Relaxed structures: ZrGa2Al3

The outermost plane of Al on both faces of a (001) film of ZrGa2Al3 was replaced by Zn, Ge or In. The film has 18 atoms in its cell. They relaxed, at the in-plane lattice that an earlier step gave it.

A (001) film of ZrGa2Al3, about 12 Å thick (on the ordered crystal's own axes), relaxed in PBEsol:
18
Lattice="5.4159 -0.0002 0 -2.5528 4.7766 0 0 0 23.4107" pbc="T T F"
Al -0.293 1.858 6.603
Ga 1.148 4.275 6.61
Al 2.419 1.853 7.34
Zr -1.547 4.237 7.898
Ga -0.317 1.824 9.14
Al 1.175 4.125 9.163
Al 1.853 0.769 10.338
Ga 3.275 3.067 10.456
Zr 4.509 0.648 11.705
Al 0.563 3.014 11.705
Ga 1.794 0.596 12.955
Al 3.151 2.933 13.073
Al -0.129 1.95 14.248
Ga 1.197 4.35 14.27
Zr -1.511 4.297 15.513
Al 2.462 1.923 16.071
Ga -0.274 1.903 16.801
Al 1.178 4.312 16.807

A (001) film of ZrGa2Al3, about 12 Å thick (on the ordered crystal's own axes), with Zn for the outermost Al, relaxed in PBEsol:
18
Lattice="5.4159 -0.0002 0 -2.5528 4.7766 0 0 0 23.2039" pbc="T T F"
Zn -0.315 1.864 6.482
Ga 1.127 4.271 6.513
Al 2.38 1.854 7.251
Zr -1.585 4.237 7.815
Ga -0.379 1.785 8.972
Al 1.167 4.065 9.069
Al 1.881 0.805 10.19
Ga 3.342 3.072 10.398
Zr 4.575 0.608 11.602
Al 0.591 2.996 11.602
Ga 1.821 0.534 12.805
Al 3.132 2.892 13.014
Al -0.079 1.985 14.135
Ga 1.202 4.423 14.232
Zr -1.529 4.331 15.389
Al 2.441 1.957 15.953
Ga -0.281 1.923 16.691
Zn 1.163 4.33 16.722

A (001) film of ZrGa2Al3, about 12 Å thick (on the ordered crystal's own axes), with Ge for the outermost Al, relaxed in PBEsol:
18
Lattice="5.4159 -0.0002 0 -2.5528 4.7766 0 0 0 23.2039" pbc="T T F"
Ge -0.368 1.818 6.483
Ga 1.113 4.242 6.538
Al 2.362 1.837 7.288
Zr -1.565 4.207 7.795
Ga -0.302 1.799 9.017
Al 1.183 4.093 9.104
Al 1.855 0.772 10.226
Ga 3.308 3.054 10.361
Zr 4.515 0.644 11.602
Al 0.584 3.001 11.602
Ga 1.821 0.573 12.843
Al 3.148 2.93 12.978
Al -0.097 1.958 14.1
Ga 1.226 4.349 14.187
Zr -1.493 4.328 15.409
Al 2.448 1.981 15.916
Ga -0.262 1.949 16.666
Ge 1.179 4.397 16.72

A (001) film of ZrGa2Al3, about 12 Å thick (on the ordered crystal's own axes), with In for the outermost Al, relaxed in PBEsol:
18
Lattice="5.4159 -0.0002 0 -2.5528 4.7766 0 0 0 23.2039" pbc="T T F"
In -0.302 1.855 6.205
Ga 1.134 4.267 6.526
Al 2.411 1.855 7.36
Zr -1.55 4.239 7.827
Ga -0.298 1.834 8.974
Al 1.172 4.139 9.068
Al 1.841 0.764 10.251
Ga 3.29 3.048 10.342
Zr 4.519 0.642 11.602
Al 0.573 3.008 11.602
Ga 1.817 0.592 12.862
Al 3.149 2.946 12.952
Al -0.143 1.946 14.136
Ga 1.197 4.329 14.23
Zr -1.514 4.299 15.376
Al 2.456 1.93 15.843
Ga -0.273 1.919 16.678
In 1.177 4.323 16.999
